SrPtP (P63/mmc)

This crystal was derived from SrPdP (P63/mmc) by replacing Pd by Pt.

We optimised the atoms and lattice with plane-wave r2SCAN in our DFT code, keeping the symmetry. For comparison we relaxed it with PBEsol (our DFT code).

Computing times, on virtual CPUs of a shared AMD EPYC server
Method | k-points | One run
r2SCAN (our DFT code) | 11×11×4 | 34 s on 1 CPU
PBEsol (our DFT code) | 11×11×4 | 28 s on 1 CPU
TPSS (VASP) | 11×11×4 | not given
HSE06 (our DFT code) | 9×9×3 | 37 s on 4 CPUs
HISS+SOC (our DFT code) | 9×9×3 | 98 s on 12 CPUs
One run is the wall time to compute the 6-atom cell from scratch, at fixed geometry with those k-points, plus any analysis of its bands, orbitals and charges, which differs between methods.

The formation energy's elemental references include orthorhombic P. The plasma energy is the unscreened one, from the bands' slopes on the Fermi surface, which was sampled on a fine grid of its own, and not on the k-mesh. It is not the plasmon's energy, which is shifted by transitions between bands. Among metals that have been measured, Drude fits to optical data mostly come within 10% of such values for simple and noble metals. They are up to about 40% lower for transition metals and their compounds, and lower still for strongly correlated ones. The mean over directions is a root mean square, and can be far from the value in any one direction: here the values in the basal plane and along c differ by a factor of up to 5.2. In so anisotropic a metal, the value for the direction that conducts least is rough, and can be off twofold or more. Spin-orbit coupling can matter with Pt: in tests on metals with 5d elements, it lowered the plasma energy by 5% typically and 17% at most. The resistivity is only the part that phonons cause in a perfect, ordered crystal, by the Boltzmann equation with harmonic phonons and no thermal expansion. In tests, half of 74 compounds measured 1.1 to 2 times r2SCAN's value, or 1.2 to 2.1 times PBEsol's, in part from their defects. A quarter measured more, carbides often several times as much, and a few about a third less than was computed. Spin-orbit coupling is left out, and can matter with Pt: in tests with Ta, W, Re, Ir and Pt, leaving it out put the resistivity 4 to 36% low. The mean over directions is the inverse of the mean conductivity, and is near a polycrystal's value.

The crystal is hexagonal (P63/mmc). Its primitive cell in extended XYZ format, in Å:
6
Lattice="4.0937 0 0 -2.0469 3.5453 0 0 0 9.0918" pbc="T T T"
P 0 2.364 6.819
P 2.047 1.182 2.273
Sr 0 0 0
Sr 0 0 4.546
Pt 0 2.364 2.273
Pt 2.047 1.182 6.819

Property | r2SCAN | PBEsol
Formation energy (eV/atom) | −1.248 | −1.123
Volume per atom (Å³) | 21.99 | 21.48
Resistivity from phonons at 300 K (mean over directions), in μΩ cm | 38.3 | 36.7
Drude plasma energy (mean over directions), in eV | 5.05 | 4.99

It has no band gap in r2SCAN, and the states at the Fermi level are mainly P p and Pt d. It has none in HSE06 or HISS+SOC either. With denser meshes of phonons and over the Fermi surface, r2SCAN gives a resistivity from phonons at 300 K (mean over directions) of 35.1 μΩ cm.

At 0 K, r2SCAN finds no imaginary vibration in a supercell of 192 atoms.